Relaxed structures: ZrWTe8

A uniaxial stress strained ZrWTe8 along [110]. Positive strain is tensile. The atoms and the rest of the lattice relaxed, so that the only stress is the imposed one.

ZrWTe8 (P422), +0.8% uniaxial strain along [110], relaxed in PBEsol (VASP):
{"group": "C222", "cell": {"a": 9.142, "b": 9.238, "c": 6.867}, "sites": [["Te", "8l", 0.0905, 0.2346, 0.7362], ["Te", "8l", 0.2365, 0.0909, 0.2642], ["W", "2d", 0, 0, 0.5], ["Zr", "2a", 0, 0, 0]]}

ZrWTe8 (P422), +1.6% uniaxial strain along [110], relaxed in PBEsol (VASP):
{"group": "C222", "cell": {"a": 9.122, "b": 9.312, "c": 6.861}, "sites": [["Te", "8l", 0.0905, 0.2331, 0.7363], ["Te", "8l", 0.2369, 0.0913, 0.2643], ["W", "2d", 0, 0, 0.5], ["Zr", "2a", 0, 0, 0]]}

ZrWTe8 (P422), +2.4% uniaxial strain along [110], relaxed in PBEsol (VASP):
{"group": "C222", "cell": {"a": 9.102, "b": 9.385, "c": 6.856}, "sites": [["Te", "8l", 0.0905, 0.2317, 0.7365], ["Te", "8l", 0.2372, 0.0917, 0.2644], ["W", "2d", 0, 0, 0.5], ["Zr", "2a", 0, 0, 0]]}

ZrWTe8 (P422), +2.4% uniaxial strain along [110], other dimensions held, relaxed in PBEsol (VASP):
{"group": "C222", "cell": {"a": 9.165, "b": 9.385, "c": 6.874}, "sites": [["Te", "8l", 0.0908, 0.2313, 0.7363], ["Te", "8l", 0.2356, 0.0918, 0.2644], ["W", "2d", 0, 0, 0.5], ["Zr", "2a", 0, 0, 0]]}
